Relaxed structures: CoFe

One point defect at a time was put into CoFe: Co vacancy; Fe-on-Co antisite. The perfect cell has 32 atoms. Its lattice was held, and the atoms relaxed.

A neutral Co vacancy in CoFe (Pm-3m), 32-atom cell, spin-polarized, relaxed in r2SCAN (VASP):
{"group": "Fm-3m", "cell": {"a": 11.348}, "sites": [["Co", "4a", 0, 0, 0], ["Co", "8c", 0.25, 0.25, 0.25], ["Co", "24d", 0, 0.25, 0.25], ["Co", "24e", 0, 0, 0.2485], ["Fe", "32f", 0.1215, 0.1215, 0.3785], ["Fe", "32f", 0.1257, 0.1257, 0.1257]]}

A neutral Fe-on-Co antisite in CoFe (Pm-3m), 32-atom cell, spin-polarized, relaxed in r2SCAN (VASP):
{"group": "Fm-3m", "cell": {"a": 11.348}, "sites": [["Co", "4a", 0, 0, 0], ["Co", "8c", 0.25, 0.25, 0.25], ["Co", "24d", 0, 0.25, 0.25], ["Co", "24e", 0, 0, 0.2495], ["Fe", "4b", 0, 0, 0.5], ["Fe", "32f", 0.1251, 0.1251, 0.1251], ["Fe", "32f", 0.1251, 0.1251, 0.3749]]}
